Relaxed structures: Hf2TiVN4

In Hf2TiVN4, every V atom was replaced by Cr, Ta or W. Each began in the structure of Hf2TiVN4, and the atoms and the lattice relaxed within its symmetry.

Hf2TiCrN4 (P2/m), spin-polarized, relaxed in PBE (VASP):
{"group": "P2/m", "cell": {"a": 5.255, "b": 3.14, "c": 5.398, "beta": 110.19}, "sites": [["Cr", "1e", 0.5, 0.5, 0], ["Hf", "1a", 0, 0, 0], ["Hf", "1f", 0, 0.5, 0.5], ["N", "2m", 0.2609, 0, 0.7549], ["N", "2n", 0.2573, 0.5, 0.2526], ["Ti", "1g", 0.5, 0, 0.5]]}

Hf2TiTaN4 (P2/m), held on the lattice of Hf2TiVN4, relaxed in PBE (VASP):
{"group": "P2/m", "cell": {"a": 5.307, "b": 3.128, "c": 5.411, "beta": 109.99}, "sites": [["Hf", "1a", 0, 0, 0], ["Hf", "1f", 0, 0.5, 0.5], ["N", "2m", 0.2545, 0, 0.7474], ["N", "2n", 0.2568, 0.5, 0.2557], ["Ta", "1e", 0.5, 0.5, 0], ["Ti", "1g", 0.5, 0, 0.5]]}
